Relaxed structures: Ga2AlAs3

Biaxial strain was applied to Ga2AlAs3 in the (0001) plane. Positive strain is tensile. Indices refer to the conventional cell of the ordered crystal (P3m1). On the cubic axes of the simpler crystal in which Al and Ga aren't told apart, (0001) is of the type {111}. The atoms and the rest of the lattice relaxed, so that the only stress is the imposed one.

Ga2AlAs3 (P3m1), -0.75% biaxial strain in the (0001) plane, relaxed in PBEsol (VASP):
{"group": "P3m1", "cell": {"a": 3.979, "c": 19.69}, "sites": [["Al", "1b", "1/3", "2/3", 0.1669], ["Al", "1c", "2/3", "1/3", 0.8332], ["As", "1a", 0, 0, 0.1249], ["As", "1a", 0, 0, 0.6246], ["As", "1b", "1/3", "2/3", 0.2917], ["As", "1b", "1/3", "2/3", 0.7912], ["As", "1c", "2/3", "1/3", 0.4583], ["As", "1c", "2/3", "1/3", 0.9581], ["Ga", "1a", 0, 0, 0.0004], ["Ga", "1a", 0, 0, 0.5002], ["Ga", "1b", "1/3", "2/3", 0.6666], ["Ga", "1c", "2/3", "1/3", 0.334]]}

Ga2AlAs3 (P3m1), -1.5% biaxial strain in the (0001) plane, relaxed in PBEsol (VASP):
{"group": "P3m1", "cell": {"a": 3.949, "c": 19.764}, "sites": [["Al", "1b", "1/3", "2/3", 0.1672], ["Al", "1c", "2/3", "1/3", 0.8335], ["As", "1a", 0, 0, 0.1245], ["As", "1a", 0, 0, 0.6243], ["As", "1b", "1/3", "2/3", 0.2915], ["As", "1b", "1/3", "2/3", 0.7908], ["As", "1c", "2/3", "1/3", 0.4581], ["As", "1c", "2/3", "1/3", 0.9578], ["Ga", "1a", 0, 0, 0.0007], ["Ga", "1a", 0, 0, 0.5005], ["Ga", "1b", "1/3", "2/3", 0.6668], ["Ga", "1c", "2/3", "1/3", 0.3344]]}

Ga2AlAs3 (P3m1), -2.25% biaxial strain in the (0001) plane, relaxed in PBEsol (VASP):
{"group": "P3m1", "cell": {"a": 3.919, "c": 19.84}, "sites": [["Al", "1b", "1/3", "2/3", 0.1675], ["Al", "1c", "2/3", "1/3", 0.8338], ["As", "1a", 0, 0, 0.1242], ["As", "1a", 0, 0, 0.624], ["As", "1b", "1/3", "2/3", 0.2913], ["As", "1b", "1/3", "2/3", 0.7904], ["As", "1c", "2/3", "1/3", 0.4578], ["As", "1c", "2/3", "1/3", 0.9575], ["Ga", "1a", 0, 0, 0.0009], ["Ga", "1a", 0, 0, 0.5008], ["Ga", "1b", "1/3", "2/3", 0.667], ["Ga", "1c", "2/3", "1/3", 0.3347]]}

Ga2AlAs3 (P3m1), -2.25% biaxial strain in the (0001) plane, other dimensions held, relaxed in PBEsol (VASP):
{"group": "P3m1", "cell": {"a": 3.919, "c": 19.619}, "sites": [["Al", "1b", "1/3", "2/3", 0.1673], ["Al", "1c", "2/3", "1/3", 0.8335], ["As", "1a", 0, 0, 0.1245], ["As", "1a", 0, 0, 0.6242], ["As", "1b", "1/3", "2/3", 0.2915], ["As", "1b", "1/3", "2/3", 0.7907], ["As", "1c", "2/3", "1/3", 0.458], ["As", "1c", "2/3", "1/3", 0.9578], ["Ga", "1a", 0, 0, 0.0007], ["Ga", "1a", 0, 0, 0.5005], ["Ga", "1b", "1/3", "2/3", 0.6668], ["Ga", "1c", "2/3", "1/3", 0.3344]]}
